La2Ir2Al2Ga (C2/m)

This crystal was built from La2Ir2Al3 (C2/m) by replacing 33.3% of the Al by Ga in an ordered pattern.

Method
Structure relaxed by r2SCAN in our DFT code. Relaxed separately: the hybrid HSE06 (our DFT code), PBEsol (our DFT code) and the hybrid HISS+SOC (our DFT code).

Computing times, on virtual CPUs of a shared AMD EPYC server
Method | k-points | One run
r2SCAN (our DFT code) | 11×11×6 | 2.4 min on 1 CPU
PBEsol (our DFT code) | 11×11×6 | 90 s on 1 CPU
r2SCAN+SOC (our DFT code) | 11×11×6 | 80 s on 4 CPUs
HSE06 (our DFT code) | 9×9×5 | 38 s on 8 CPUs
HISS+SOC (our DFT code) | 9×9×5 | 3.1 min on 16 CPUs
One run is the wall time to compute the 7-atom cell from scratch, at fixed geometry with those k-points, plus any analysis of its bands, orbitals and charges, which differs between methods.

HSE06 tends to make a metal's bands too wide and its moments too large, so a GGA is often nearer to measurement. HISS+SOC tends to make a metal's bands too wide and its moments too large, so a GGA is often nearer to measurement. HISS is a doubly range-separated hybrid on PBE, with exact exchange only at middle range. The density of states is a broadened average over interpolated bands, and can be 20% or more from the value at the Fermi level itself.

Structure
The crystal is monoclinic, C2/m (No. 12), with a = 10.746 Å, b = 4.170 Å, c = 7.359 Å, β = 117.7°. Its sites are Ga 2a (0, 0, 0); Al 4i (0.1525, 0, 0.434); La 4i (0.3595, 0, 0.234); Ir 4i (0.6307, 0, 0.213).

Properties
Formation energy (eV/atom): r2SCAN gives −0.836, HSE06 gives −0.884, PBEsol gives −0.745
Volume per atom (Å³): r2SCAN gives 20.86, HSE06 gives 20.74, PBEsol gives 20.24, HISS+SOC gives 20.70
Bulk modulus (GPa): r2SCAN gives 104, HSE06 gives 105, PBEsol gives 106
Density of states within 0.4 eV of E_F (states/eV per atom): r2SCAN gives 0.56, HSE06 gives 0.45, PBEsol gives 0.58, HISS+SOC gives 0.42
Shear modulus (GPa): r2SCAN gives 43, HSE06 gives 46, PBEsol gives 46
Debye temperature from elasticity (K): r2SCAN gives 265, HSE06 gives 273, PBEsol gives 272

It has no band gap in r2SCAN. It has none in HSE06 or HISS+SOC either. PBEsol in the program GPAW has no result, as it didn't converge within the allowed steps.

Stability
At 0 K, PBEsol finds no imaginary vibration at the zone centre. Its r2SCAN energy of mixing from La2Ir2Al3 and La2Ir2Ga3 in the C2/m structure is +5 meV/atom.